Relaxed structures: Sr2NiGe

In Sr2NiGe, every Ni atom was replaced by Cu or Ir. Each began in the structure of Sr2NiGe, and the atoms and the lattice relaxed within its symmetry.

Sr2NiGe (R3m), relaxed in LDA (VASP):
{"group": "R3m", "cell": {"a": 4.139, "c": 23.676}, "sites": [["Ge", "3a", 0, 0, 0.7503], ["Ni", "3a", 0, 0, 0.4169], ["Sr", "3a", 0, 0, 0.0002], ["Sr", "3a", 0, 0, 0.167]]}

Sr2NiGe (R3m), relaxed in OFR2 (VASP):
{"group": "R3m", "cell": {"a": 4.188, "c": 24.221}, "sites": [["Ge", "3a", 0, 0, 0.2497], ["Ni", "3a", 0, 0, 0.5831], ["Sr", "3a", 0, 0, 0.0001], ["Sr", "3a", 0, 0, 0.8328]]}

Sr2CuGe (R3m), relaxed in r2SCAN (our DFT code):
{"group": "R3m", "cell": {"a": 4.322, "c": 24.483}, "sites": [["Cu", "3a", 0, 0, 0.4168], ["Ge", "3a", 0, 0, 0.7504], ["Sr", "3a", 0, 0, 0.0007], ["Sr", "3a", 0, 0, 0.1664]]}

Sr2CuGe (R3m), relaxed in PBEsol (our DFT code):
{"group": "R3m", "cell": {"a": 4.266, "c": 24.087}, "sites": [["Cu", "3a", 0, 0, 0.5832], ["Ge", "3a", 0, 0, 0.2495], ["Sr", "3a", 0, 0, 0.0008], ["Sr", "3a", 0, 0, 0.8322]]}

Sr2CuGe (R3m), relaxed in LDA (VASP):
{"group": "R3m", "cell": {"a": 4.213, "c": 23.736}, "sites": [["Cu", "3a", 0, 0, 0.5832], ["Ge", "3a", 0, 0, 0.2495], ["Sr", "3a", 0, 0, 0.0014], ["Sr", "3a", 0, 0, 0.8315]]}

Sr2CuGe (R3m), relaxed in OFR2 (VASP):
{"group": "R3m", "cell": {"a": 4.266, "c": 24.15}, "sites": [["Cu", "3a", 0, 0, 0.5833], ["Ge", "3a", 0, 0, 0.2495], ["Sr", "3a", 0, 0, 0.0014], ["Sr", "3a", 0, 0, 0.8315]]}

Sr2IrGe (R3m), relaxed in r2SCAN (our DFT code):
{"group": "R3m", "cell": {"a": 4.276, "c": 24.928}, "sites": [["Ge", "3a", 0, 0, 0.7503], ["Ir", "3a", 0, 0, 0.4168], ["Sr", "3a", 0, 0, 0.1674], ["Sr", "3a", 0, 0, 0.9998]]}

Sr2IrGe (R3m), relaxed in LDA (VASP):
{"group": "R3m", "cell": {"a": 4.246, "c": 23.919}, "sites": [["Ge", "3a", 0, 0, 0.2497], ["Ir", "3a", 0, 0, 0.5832], ["Sr", "3a", 0, 0, 0.0001], ["Sr", "3a", 0, 0, 0.8328]]}

Sr2IrGe (R3m), relaxed in OFR2 (VASP):
{"group": "R3m", "cell": {"a": 4.26, "c": 24.489}, "sites": [["Ge", "3a", 0, 0, 0.7503], ["Ir", "3a", 0, 0, 0.4168], ["Sr", "3a", 0, 0, 0.1681], ["Sr", "3a", 0, 0, 0.9991]]}

Sr2IrGe (R3m), held on the lattice of Sr2NiGe, relaxed in r2SCAN (our DFT code):
{"group": "R3m", "cell": {"a": 4.222, "c": 24.617}, "sites": [["Ge", "3a", 0, 0, 0.2497], ["Ir", "3a", 0, 0, 0.5832], ["Sr", "3a", 0, 0, 0.0025], ["Sr", "3a", 0, 0, 0.8303]]}

Sr2IrGe (R3m), held on the lattice of Sr2NiGe, relaxed in PBEsol (our DFT code):
{"group": "R3m", "cell": {"a": 4.186, "c": 24.081}, "sites": [["Ge", "3a", 0, 0, 0.7503], ["Ir", "3a", 0, 0, 0.4168], ["Sr", "3a", 0, 0, 0.1702], ["Sr", "3a", 0, 0, 0.997]]}

Sr2IrGe (R3m), held on the lattice of Sr2NiGe, relaxed in LDA (VASP):
{"group": "R3m", "cell": {"a": 4.139, "c": 23.677}, "sites": [["Ge", "3a", 0, 0, 0.2496], ["Ir", "3a", 0, 0, 0.5833], ["Sr", "3a", 0, 0, 0.0039], ["Sr", "3a", 0, 0, 0.8289]]}

Sr2IrGe (R3m), held on the lattice of Sr2NiGe, relaxed in OFR2 (VASP):
{"group": "R3m", "cell": {"a": 4.188, "c": 24.221}, "sites": [["Ge", "3a", 0, 0, 0.2497], ["Ir", "3a", 0, 0, 0.5832], ["Sr", "3a", 0, 0, 0.0035], ["Sr", "3a", 0, 0, 0.8293]]}
